WGaAl2 (I4/mmm)

WGaAl2 was built from WZnAl2 (I4/mmm) by replacing Zn by Ga.

Method
r2SCAN: meta-GGA DFT (our DFT code), gave the structure
HSE06: hybrid DFT (our DFT code), relaxed for itself
PBEsol: plane-wave DFT (our DFT code), relaxed for itself
RPA@r2SCAN: random-phase approximation (VASP), at the r2SCAN geometry

Computing times, on virtual CPUs of a shared Intel Xeon server
Method | k-points | One run
r2SCAN (our DFT code) | 11×11×11 | 41 s on 1 CPU
r2SCAN (VASP) | 11×11×11 | not given
PBEsol (our DFT code) | 11×11×11 | 31 s on 1 CPU
OFR2 (VASP) | 11×11×11 | not given
r2SCAN+SOC (our DFT code) | 11×11×11 | 62 s on 1 CPU
HSE06 (our DFT code) | 9×9×9 | 31 s on 4 CPUs
RPA@r2SCAN (VASP) | n/a | not given
One run is the wall time to compute the 4-atom cell from scratch, at fixed geometry with those k-points, plus any analysis of its bands, orbitals and charges, which differs between methods. The RPA's time for a cell covers about twenty starts of its program, on the primitive cell and several k-meshes, which count as one run.

A machine-learned potential finds that this structure, once disturbed, distorts and gains at least 15 meV per atom. The RPA's numerical error is about 5 meV per atom in a crystal with a clear gap and 15 in one without, or at times three times that, so it doesn't resolve smaller differences. The Fermi velocity is from interpolated bands, which at times puts it 10 to 20% too low. HSE06 tends to make a metal's bands too wide and its moments too large, so a GGA is often nearer to measurement. The density of states is a broadened average over interpolated bands, and can be 20% or more from the value at the Fermi level itself.

Structure
data_WGaAl2
_symmetry_space_group_name_H-M 'I4/mmm'
_symmetry_Int_Tables_number 139
_cell_length_a 3.797
_cell_length_b 3.797
_cell_length_c 8.267
_cell_angle_alpha 90
_cell_angle_beta 90
_cell_angle_gamma 90
loop_
_atom_site_label
_atom_site_fract_x
_atom_site_fract_y
_atom_site_fract_z
Al1 0 0.5 0.25
Ga1 0 0 0.5
W1 0 0 0

Properties
Property | r2SCAN | HSE06 | PBEsol | RPA@r2SCAN
Formation energy (eV/atom) | −0.053 | −0.040 | −0.056 | −0.059
Volume per atom (Å³) | 14.90 | 14.93 | 14.85 | n/a
Density of states at E_F (states/eV per atom) | 0.59 | 0.51 | 0.66 | n/a
Highest phonon at Γ (cm⁻¹) | n/a | 380 | 378 | n/a
Mean Fermi velocity (10⁵ m/s) | 4.2 | 4.7 | 3.7 | n/a

It has no band gap in r2SCAN, and the states at the Fermi level are mainly W d. It has none in HSE06 either.

Stability
At 0 K, PBEsol finds it unstable against strain.